Relaxed structures: Sc3RuAl3Sn2

In Sc3RuAl3Sn2, one Sc atom in 9 was replaced by Lu, Hf or W. All runs used one cell of 27 atoms, in which the atoms and the lattice relaxed.

Sc3RuAl3Sn2 (started in P-62m), relaxed in PBEsol:
{"group": "P31m", "cell": {"a": 6.931, "c": 4.144}, "sites": [["Al", "3c", 0, 0.7757, 0.5001], ["Ru", "1a", 0, 0, 0.0001], ["Sc", "3c", 0, 0.3959, 0.9999], ["Sn", "2b", "1/3", "2/3", 0.5]]}

Sc3RuAl3Sn2 (P-62m), relaxed in HSE06:
{"group": "P-62m", "cell": {"a": 6.974, "c": 4.175}, "sites": [["Al", "3g", 0, 0.7775, 0.5], ["Ru", "1a", 0, 0, 0], ["Sc", "3f", 0, 0.392, 0], ["Sn", "2d", "1/3", "2/3", 0.5]]}

Sc3RuAl3Sn2 (P-62m), relaxed in HISS+SOC:
{"group": "P-62m", "cell": {"a": 6.954, "c": 4.171}, "sites": [["Al", "3g", 0, 0.7777, 0.5], ["Ru", "1a", 0, 0, 0], ["Sc", "3f", 0, 0.3917, 0], ["Sn", "2d", "1/3", "2/3", 0.5]]}

Lu substituting for Sc in Sc3RuAl3Sn2 (P-62m), 1 in 9, relaxed in r2SCAN:
27
Lattice="-6.9695 0 -4.1993 3.4847 6.068 -4.1993 3.4847 -6.068 -4.1993" pbc="T T T"
Al 0.773 -1.342 -10.501
Al -1.558 0 -10.491
Al 0.773 1.342 -10.501
Sc -1.355 -2.384 -8.409
Ru 0.004 0 -8.397
Sc 2.748 0 -8.396
Ru 6.937 0 -8.4
Sc -1.355 2.384 -8.409
Sn 0.001 -4.018 -6.274
Sn -3.478 -2.046 -6.33
Sn 3.482 -2.025 -6.294
Al 0.775 -1.342 -6.292
Al -1.554 0 -6.312
Al 0.775 1.342 -6.292
Sn -3.478 2.046 -6.33
Sn 3.482 2.025 -6.294
Sn 0.001 4.018 -6.274
Sc 2.117 -3.692 -4.196
Sc -1.375 -2.386 -4.193
Lu -4.162 0 -4.203
Ru -0.026 0 -4.199
Sc 2.734 0 -4.199
Sc -1.375 2.386 -4.193
Sc 2.117 3.692 -4.196
Al 0.766 -1.348 -2.103
Al -1.563 0 -2.092
Al 0.766 1.348 -2.103

Lu substituting for Sc in Sc3RuAl3Sn2 (P-62m), 1 in 9, relaxed in PBEsol:
27
Lattice="-6.9247 0 -4.158 3.4624 6.0309 -4.1581 3.4624 -6.0309 -4.1581" pbc="T T T"
Al 0.774 -1.345 -10.397
Al -1.559 0 -10.386
Al 0.774 1.345 -10.397
Sc -1.353 -2.384 -8.327
Ru 0.005 0 -8.314
Sc 2.748 0 -8.313
Ru 6.892 0 -8.317
Sc -1.353 2.384 -8.327
Sn -3.455 -2.033 -6.269
Al -1.556 0 -6.252
Sn -3.455 2.033 -6.269
Sn 0.001 -3.993 -6.211
Sn 3.46 -2.013 -6.232
Al 0.776 -1.343 -6.229
Al 0.776 1.343 -6.229
Sn 3.46 2.013 -6.232
Sn 0.001 3.993 -6.211
Sc 2.096 -3.655 -4.155
Sc -1.374 -2.384 -4.151
Lu -4.128 0 -4.162
Ru -0.028 0 -4.158
Sc 2.734 0 -4.158
Sc -1.374 2.384 -4.151
Sc 2.096 3.655 -4.155
Al 0.766 -1.351 -2.084
Al -1.566 0 -2.072
Al 0.766 1.351 -2.084

Lu substituting for Sc in Sc3RuAl3Sn2 (P-62m), 1 in 9, relaxed in HSE06:
27
Lattice="-6.9698 0 -4.1896 3.4848 6.0734 -4.1895 3.4848 -6.0734 -4.1895" pbc="T T T"
Al 0.771 -1.342 -10.476
Al -1.558 0 -10.467
Al 0.771 1.342 -10.476
Sc -1.348 -2.375 -8.39
Ru 0.002 0 -8.377
Sc 2.736 0 -8.376
Ru 6.933 0 -8.38
Sc -1.348 2.375 -8.39
Sn 0.001 -4.018 -6.257
Sn -3.478 -2.051 -6.318
Sn 3.481 -2.026 -6.279
Al 0.774 -1.341 -6.276
Al -1.553 0 -6.3
Al 0.774 1.341 -6.276
Sn 3.481 2.026 -6.279
Sn -3.478 2.051 -6.318
Sn 0.001 4.018 -6.257
Sc 2.124 -3.707 -4.186
Sc -1.367 -2.376 -4.183
Lu -4.165 0 -4.194
Ru -0.029 0 -4.19
Sc 2.722 0 -4.189
Sc -1.367 2.376 -4.183
Sc 2.124 3.707 -4.186
Al 0.763 -1.35 -2.1
Al -1.562 0 -2.084
Al 0.763 1.35 -2.1

Lu substituting for Sc in Sc3RuAl3Sn2 (P-62m), 1 in 9, relaxed in HISS+SOC:
27
Lattice="-6.9509 0 -4.1835 3.4755 6.0559 -4.1835 3.4755 -6.0559 -4.1835" pbc="T T T"
Al 0.769 -1.337 -10.461
Al -1.552 0 -10.453
Al 0.769 1.337 -10.461
Sc -1.345 -2.367 -8.378
Ru 0.001 0 -8.365
Sc 2.726 0 -8.365
Ru 6.917 0 -8.368
Sc -1.345 2.367 -8.378
Sn -3.469 -2.044 -6.307
Sn 3.472 -2.02 -6.27
Al 0.771 -1.337 -6.267
Al -1.547 0 -6.29
Al 0.771 1.337 -6.267
Sn -3.469 2.044 -6.307
Sn 3.472 2.02 -6.27
Sn 0.001 -4.008 -6.249
Sn 0.001 4.008 -6.249
Sc 2.119 -3.698 -4.18
Sc -1.363 -2.368 -4.177
Lu -4.155 0 -4.187
Ru -0.028 0 -4.183
Sc 2.713 0 -4.183
Sc -1.363 2.368 -4.177
Sc 2.119 3.698 -4.18
Al 0.761 -1.344 -2.096
Al -1.556 0 -2.082
Al 0.761 1.344 -2.096

Hf substituting for Sc in Sc3RuAl3Sn2 (P-62m), 1 in 9, relaxed in r2SCAN:
27
Lattice="-6.973 0 -4.1787 3.486 6.0309 -4.1779 3.486 -6.0309 -4.1779" pbc="T T T"
Al -1.552 0 -10.454
Al 0.78 -1.343 -10.424
Al 0.78 1.343 -10.424
Sc -1.379 -2.362 -8.357
Ru -0.01 0 -8.357
Sc 2.733 0 -8.362
Sc -1.379 2.362 -8.357
Sn -0.002 -4.027 -6.271
Sn -3.49 -2.007 -6.262
Sn 3.486 -2.009 -6.269
Al 0.775 -1.342 -6.272
Al -1.557 0 -6.254
Al 0.775 1.342 -6.272
Sn -3.49 2.007 -6.262
Sn 3.486 2.009 -6.269
Sn -0.002 4.027 -6.271
Sc 2.111 -3.654 -4.18
Sc -1.374 -2.371 -4.177
Ru -6.913 0 -4.178
Hf -4.262 0 -4.177
Ru 0.004 0 -4.177
Sc 2.739 0 -4.173
Sc -1.374 2.371 -4.177
Sc 2.111 3.654 -4.18
Al 0.783 -1.347 -2.104
Al -1.546 0 -2.094
Al 0.783 1.347 -2.104

Hf substituting for Sc in Sc3RuAl3Sn2 (P-62m), 1 in 9, relaxed in PBEsol:
27
Lattice="-6.9301 0 -4.1404 3.4645 5.9941 -4.1394 3.4645 -5.9941 -4.1394" pbc="T T T"
Al -1.553 0 -10.36
Al 0.779 -1.345 -10.328
Al 0.779 1.345 -10.328
Sc -1.379 -2.363 -8.28
Ru -0.012 0 -8.28
Sc 2.729 0 -8.285
Sc -1.379 2.363 -8.28
Sn -0.002 -4.001 -6.21
Sn -3.467 -1.996 -6.206
Sn 3.464 -1.996 -6.212
Al 0.775 -1.344 -6.215
Al -1.559 0 -6.197
Al 0.775 1.344 -6.215
Sn -3.467 1.996 -6.206
Sn 3.464 1.996 -6.212
Sn -0.002 4.001 -6.21
Sc 2.092 -3.62 -4.141
Sc -1.373 -2.368 -4.138
Ru -6.87 0 -4.141
Hf -4.22 0 -4.138
Ru 0.005 0 -4.139
Sc 2.739 0 -4.135
Sc -1.373 2.368 -4.138
Sc 2.092 3.62 -4.141
Al 0.783 -1.349 -2.086
Al -1.547 0 -2.073
Al 0.783 1.349 -2.086

Hf substituting for Sc in Sc3RuAl3Sn2 (P-62m), 1 in 9, relaxed in HSE06:
27
Lattice="-6.9745 0 -4.1672 3.4869 6.0313 -4.1666 3.4869 -6.0313 -4.1666" pbc="T T T"
Al 0.78 -1.343 -10.394
Al -1.553 0 -10.424
Al 0.78 1.343 -10.394
Sc -1.373 -2.352 -8.334
Ru -0.01 0 -8.334
Sc 2.723 0 -8.339
Sc -1.373 2.352 -8.334
Sn -0.003 -4.027 -6.254
Sn 3.487 -2.009 -6.252
Al 0.776 -1.342 -6.255
Al 0.776 1.342 -6.255
Sn 3.487 2.009 -6.252
Sn -0.003 4.027 -6.254
Sn -3.491 -2.008 -6.246
Al -1.556 0 -6.238
Sn -3.491 2.008 -6.246
Sc 2.118 -3.665 -4.169
Sc -1.368 -2.363 -4.165
Ru -6.917 0 -4.167
Hf -4.27 0 -4.166
Ru 0.002 0 -4.166
Sc 2.728 0 -4.161
Sc -1.368 2.363 -4.165
Sc 2.118 3.665 -4.169
Al 0.782 -1.347 -2.101
Al -1.547 0 -2.088
Al 0.782 1.347 -2.101

Hf substituting for Sc in Sc3RuAl3Sn2 (P-62m), 1 in 9, relaxed in HISS+SOC:
27
Lattice="-6.9519 0 -4.1634 3.4756 6.0113 -4.1628 3.4756 -6.0113 -4.1628" pbc="T T T"
Al 0.777 -1.337 -10.385
Al -1.547 0 -10.413
Al 0.777 1.337 -10.385
Sc -1.369 -2.345 -8.327
Ru -0.01 0 -8.326
Sc 2.715 0 -8.332
Sc -1.369 2.345 -8.327
Sn -0.003 -4.015 -6.249
Sn -3.48 -2.001 -6.239
Sn 3.476 -2.003 -6.246
Al 0.773 -1.337 -6.25
Al -1.55 0 -6.233
Al 0.773 1.337 -6.25
Sn -3.48 2.001 -6.239
Sn 3.476 2.003 -6.246
Sn -0.003 4.015 -6.249
Sc 2.11 -3.653 -4.165
Sc -1.364 -2.356 -4.161
Ru -6.895 0 -4.163
Hf -4.255 0 -4.163
Ru 0.002 0 -4.162
Sc 2.719 0 -4.157
Sc -1.364 2.356 -4.161
Sc 2.11 3.653 -4.165
Al 0.779 -1.341 -2.098
Al -1.541 0 -2.088
Al 0.779 1.341 -2.098

W substituting for Sc in Sc3RuAl3Sn2 (P-62m), 1 in 9, relaxed in r2SCAN:
27
Lattice="-7.047 0 -4.1429 3.5233 5.9452 -4.1424 3.5233 -5.9452 -4.1424" pbc="T T T"
Al -1.555 0 -10.353
Al 0.791 -1.354 -10.302
Al 0.791 1.354 -10.302
Sc -1.411 -2.345 -8.262
Ru 0.01 0 -8.294
Sc 2.779 0 -8.302
Sc -1.411 2.345 -8.262
Sn -0.008 -4.052 -6.309
Sn -0.008 4.052 -6.309
Sn 3.532 -1.979 -6.207
Al 0.794 -1.356 -6.246
Al -1.524 0 -6.183
Al 0.794 1.356 -6.246
Sn 3.532 1.979 -6.207
Sn -3.531 -1.916 -6.136
Sn -3.531 1.916 -6.136
Sc 2.087 -3.577 -4.153
Sc -1.36 -2.363 -4.159
W -4.553 0 -4.16
Sc -1.36 2.363 -4.159
Sc 2.087 3.577 -4.153
Ru -6.985 0 -4.126
Ru 0.086 0 -4.141
Sc 2.775 0 -4.112
Al 0.822 -1.338 -2.087
Al -1.515 0 -2.096
Al 0.822 1.338 -2.087

W substituting for Sc in Sc3RuAl3Sn2 (P-62m), 1 in 9, relaxed in PBEsol:
27
Lattice="-7.0091 0 -4.1024 3.5028 5.9147 -4.0993 3.5028 -5.9147 -4.0993" pbc="T T T"
Al -1.56 0 -10.255
Al 0.789 -1.358 -10.195
Al 0.789 1.358 -10.195
Sc -1.42 -2.331 -8.175
Ru 0.001 0 -8.208
Sc 2.767 0 -8.218
Sc -1.42 2.331 -8.175
Sn -0.009 -4.028 -6.246
Al 0.794 -1.358 -6.183
Al 0.794 1.358 -6.183
Sn -0.009 4.028 -6.246
Sn 3.508 -1.964 -6.145
Sn -3.518 -1.911 -6.072
Al -1.533 0 -6.11
Sn -3.518 1.911 -6.072
Sn 3.508 1.964 -6.145
Sc 2.073 -3.555 -4.113
Sc -1.358 -2.358 -4.117
Ru -6.931 0 -4.086
W -4.491 0 -4.121
Ru 0.087 0 -4.099
Sc 2.767 0 -4.068
Sc -1.358 2.358 -4.117
Sc 2.073 3.555 -4.113
Al 0.818 -1.344 -2.067
Al -1.515 0 -2.074
Al 0.818 1.344 -2.067

W substituting for Sc in Sc3RuAl3Sn2 (P-62m), 1 in 9, relaxed in HSE06:
27
Lattice="-7.0446 0 -4.132 3.5228 5.9395 -4.1327 3.5228 -5.9395 -4.1327" pbc="T T T"
Al 0.79 -1.354 -10.275
Al -1.553 0 -10.324
Al 0.79 1.354 -10.275
Ru 0.014 0 -8.272
Sc 2.768 0 -8.286
Sc -1.401 -2.335 -8.242
Sc -1.401 2.335 -8.242
Sn -0.009 -4.049 -6.298
Sn -0.009 4.049 -6.298
Sn 3.534 -1.978 -6.193
Al 0.794 -1.356 -6.233
Al -1.524 0 -6.168
Al 0.794 1.356 -6.233
Sn 3.534 1.978 -6.193
Sn -3.531 -1.912 -6.116
Sn -3.531 1.912 -6.116
Sc 2.093 -3.584 -4.144
Sc -1.353 -2.355 -4.148
Ru -6.981 0 -4.115
W -4.564 0 -4.146
Ru 0.086 0 -4.131
Sc 2.766 0 -4.101
Sc -1.353 2.355 -4.148
Sc 2.093 3.584 -4.144
Al 0.82 -1.336 -2.082
Al -1.518 0 -2.097
Al 0.82 1.336 -2.082

W substituting for Sc in Sc3RuAl3Sn2 (P-62m), 1 in 9, relaxed in HISS+SOC:
27
Lattice="-7.0196 0 -4.1306 3.5111 5.9188 -4.1327 3.5111 -5.9188 -4.1327" pbc="T T T"
Al 0.787 -1.346 -10.277
Al -1.547 0 -10.317
Al 0.787 1.346 -10.277
Ru 0.017 0 -8.272
Sc 2.758 0 -8.28
Sc -1.391 -2.339 -8.242
Sc -1.391 2.339 -8.242
Sn -0.007 -4.032 -6.289
Sn -0.007 4.032 -6.289
Sn 3.524 -1.975 -6.192
Al 0.79 -1.349 -6.232
Al -1.518 0 -6.172
Al 0.79 1.349 -6.232
Sn 3.524 1.975 -6.192
Sn -3.515 -1.906 -6.121
Sn -3.515 1.906 -6.121
Sc 2.087 -3.572 -4.143
Sc -1.351 -2.342 -4.146
Ru -6.963 0 -4.115
W -4.548 0 -4.139
Ru 0.086 0 -4.131
Sc 2.761 0 -4.109
Sc -1.351 2.342 -4.146
Sc 2.087 3.572 -4.143
Al 0.817 -1.328 -2.08
Al -1.515 0 -2.101
Al 0.817 1.328 -2.08
